Relaxed structures: Ag2BiO3

In Ag2BiO3, a fraction x of the Ag atoms was replaced by Cu. Every composition used one cell of 24 atoms with 8 of these sites, and the atoms and the lattice relaxed.

Ag2BiO3 (Pc), relaxed in PBEsol:
{"group": "Pc", "cell": {"a": 6.041, "b": 6.246, "c": 11.285, "beta": 122.28}, "sites": [["Ag", "2a", 0.0029, 0.0072, 0.5103], ["Ag", "2a", 0.4692, 0.2499, 0.7518], ["Ag", "2a", 0.9466, 0.4926, 0.5108], ["Ag", "2a", 0.961, 0.2493, 0.7512], ["Bi", "2a", 0.3266, 0.2504, 0.3629], ["Bi", "2a", 0.6162, 0.2501, 0.1522], ["O", "2a", 0.349, 0.0337, 0.9982], ["O", "2a", 0.3491, 0.433, 0.1885], ["O", "2a", 0.5748, 0.4649, 0.9971], ["O", "2a", 0.6028, 0.0639, 0.3142], ["O", "2a", 0.9524, 0.4372, 0.3136], ["O", "2a", 0.9559, 0.0676, 0.1886]]}

Ag2BiO3 (Pc), relaxed in r2SCANh:
{"group": "Pc", "cell": {"a": 6.01, "b": 6.292, "c": 11.314, "beta": 122.05}, "sites": [["Ag", "2a", 0.4684, 0.2511, 0.7512], ["Ag", "2a", 0.9446, 0.5, 0.5071], ["Ag", "2a", 0.9614, 0.2486, 0.7508], ["Ag", "2a", 0.9977, 0, 0.007], ["Bi", "2a", 0.3257, 0.2501, 0.3619], ["Bi", "2a", 0.6174, 0.2501, 0.1534], ["O", "2a", 0.3514, 0.4273, 0.1902], ["O", "2a", 0.36, 0.037, 0.0034], ["O", "2a", 0.5746, 0.4631, 0.0032], ["O", "2a", 0.6021, 0.0669, 0.3105], ["O", "2a", 0.9464, 0.4336, 0.3103], ["O", "2a", 0.9568, 0.073, 0.1902]]}

Ag2BiO3 (Pc), relaxed in HSE06:
{"group": "Pc", "cell": {"a": 6.026, "b": 6.281, "c": 11.409, "beta": 121.88}, "sites": [["Ag", "2a", 0.4665, 0.2505, 0.7486], ["Ag", "2a", 0.9427, 0.4968, 0.005], ["Ag", "2a", 0.9584, 0.2495, 0.7485], ["Ag", "2a", 0.9952, 0.003, 0.005], ["Bi", "2a", 0.324, 0.25, 0.36], ["Bi", "2a", 0.6184, 0.25, 0.1545], ["O", "2a", 0.351, 0.4262, 0.1903], ["O", "2a", 0.366, 0.0336, 0.0083], ["O", "2a", 0.5785, 0.4664, 0.0084], ["O", "2a", 0.6029, 0.0677, 0.3102], ["O", "2a", 0.9454, 0.4324, 0.3102], ["O", "2a", 0.9574, 0.0739, 0.1903]]}

CuAg3Bi2O6 (Pc), relaxed in r2SCAN:
{"group": "Pc", "cell": {"a": 5.994, "b": 6.057, "c": 11.023, "beta": 117.65}, "sites": [["Ag", "2a", 0.4664, 0.273, 0.7416], ["Ag", "2a", 0.9259, 0.4928, 0.9998], ["Ag", "2a", 0.964, 0.0052, 0.4961], ["Bi", "2a", 0.3048, 0.2444, 0.345], ["Bi", "2a", 0.606, 0.2249, 0.1329], ["Cu", "2a", 0.9977, 0.2724, 0.7647], ["O", "2a", 0.0101, 0.0121, 0.2176], ["O", "2a", 0.3042, 0.3933, 0.1618], ["O", "2a", 0.3578, 0.0663, 0.5216], ["O", "2a", 0.5294, 0.4924, 0.9601], ["O", "2a", 0.5937, 0.0672, 0.3194], ["O", "2a", 0.9679, 0.4383, 0.3001]]}

CuAg3Bi2O6 (Pc), relaxed in HSE06:
{"group": "Pc", "cell": {"a": 6.019, "b": 6.056, "c": 11.088, "beta": 118.4}, "sites": [["Ag", "2a", 0.4598, 0.2706, 0.7394], ["Ag", "2a", 0.9226, 0.4905, 0.9951], ["Ag", "2a", 0.9662, 0.0099, 0.4979], ["Bi", "2a", 0.3048, 0.2443, 0.3445], ["Bi", "2a", 0.6035, 0.2277, 0.1361], ["Cu", "2a", 0.0019, 0.2697, 0.7657], ["O", "2a", 0.0125, 0.0189, 0.2177], ["O", "2a", 0.3036, 0.3931, 0.1654], ["O", "2a", 0.3557, 0.0579, 0.5142], ["O", "2a", 0.5321, 0.497, 0.4643], ["O", "2a", 0.5888, 0.069, 0.3184], ["O", "2a", 0.9764, 0.4369, 0.302]]}

CuAgBiO3 (Pc), relaxed in r2SCAN:
{"group": "Pc", "cell": {"a": 6.192, "b": 5.945, "c": 10.733, "beta": 120.99}, "sites": [["Ag", "2a", 0.0275, 0.3178, 0.4785], ["Ag", "2a", 0.9924, 0.0029, 0.2377], ["Bi", "2a", 0.389, 0.2414, 0.1275], ["Bi", "2a", 0.6025, 0.2321, 0.8542], ["Cu", "2a", 0.0052, 0.4908, 0.7381], ["Cu", "2a", 0.4863, 0.2758, 0.4898], ["O", "2a", 0.255, 0.0754, 0.6678], ["O", "2a", 0.3566, 0.4683, 0.3252], ["O", "2a", 0.4994, 0.0461, 0.9922], ["O", "2a", 0.6816, 0.4016, 0.6904], ["O", "2a", 0.7318, 0.0888, 0.3099], ["O", "2a", 0.9334, 0.353, 0.0495]]}

CuAgBiO3 (Pc), relaxed in r2SCANh:
{"group": "Pc", "cell": {"a": 6.084, "b": 5.973, "c": 10.646, "beta": 119.93}, "sites": [["Ag", "2a", 0.0003, 0.3212, 0.4968], ["Ag", "2a", 0.0008, 0.0479, 0.2355], ["Bi", "2a", 0.3938, 0.246, 0.1244], ["Bi", "2a", 0.6008, 0.2198, 0.8462], ["Cu", "2a", 0.0193, 0.4455, 0.7642], ["Cu", "2a", 0.4644, 0.2648, 0.4697], ["O", "2a", 0.268, 0.074, 0.6672], ["O", "2a", 0.3626, 0.496, 0.8348], ["O", "2a", 0.5013, 0.0514, 0.9905], ["O", "2a", 0.6801, 0.3893, 0.6959], ["O", "2a", 0.7312, 0.0954, 0.3123], ["O", "2a", 0.9382, 0.3156, 0.0232]]}

Cu3AgBi2O6 (P21/c), relaxed in r2SCAN:
{"group": "P2_1/c", "cell": {"a": 5.848, "b": 6.122, "c": 10.869, "beta": 121.73}, "sites": [["Ag", "2c", 0, 0, 0.5], ["Bi", "4e", 0.1401, 0.029, 0.889], ["Cu", "2d", 0.5, 0, 0.5], ["Cu", "4e", 0.4752, 0.22, 0.2466], ["O", "4e", 0.1591, 0.6838, 0.5679], ["O", "4e", 0.2594, 0.1284, 0.3181], ["O", "4e", 0.4948, 0.2215, 0.0791]]}

Cu3AgBi2O6 (P21/c), relaxed in HSE06:
{"group": "P2_1/c", "cell": {"a": 5.877, "b": 6.057, "c": 10.966, "beta": 120.88}, "sites": [["Ag", "2c", 0, 0, 0.5], ["Bi", "4e", 0.1409, 0.0341, 0.8928], ["Cu", "2d", 0.5, 0, 0.5], ["Cu", "4e", 0.4608, 0.2144, 0.2416], ["O", "4e", 0.1534, 0.6816, 0.5659], ["O", "4e", 0.2613, 0.1199, 0.3249], ["O", "4e", 0.4832, 0.2256, 0.0748]]}

Cu2BiO3 (P21/c), relaxed in r2SCAN:
{"group": "P2_1/c", "cell": {"a": 5.948, "b": 5.693, "c": 11.112, "beta": 120.78}, "sites": [["Bi", "4e", 0.3581, 0.0219, 0.6094], ["Cu", "2a", 0, 0, 0], ["Cu", "2b", 0.5, 0, 0], ["Cu", "4e", 0.015, 0.2125, 0.2506], ["O", "4e", 0.0253, 0.2082, 0.4233], ["O", "4e", 0.2281, 0.1352, 0.1753], ["O", "4e", 0.3549, 0.7128, 0.9306]]}

Cu2BiO3 (P21/c), relaxed in HSE06:
{"group": "P2_1/c", "cell": {"a": 5.96, "b": 5.715, "c": 11.131, "beta": 120.14}, "sites": [["Bi", "4e", 0.3588, 0.0298, 0.6063], ["Cu", "2a", 0, 0, 0], ["Cu", "2b", 0.5, 0, 0], ["Cu", "4e", 0.0338, 0.208, 0.2579], ["O", "4e", 0.027, 0.2138, 0.427], ["O", "4e", 0.2274, 0.1248, 0.1706], ["O", "4e", 0.3629, 0.7081, 0.9368]]}
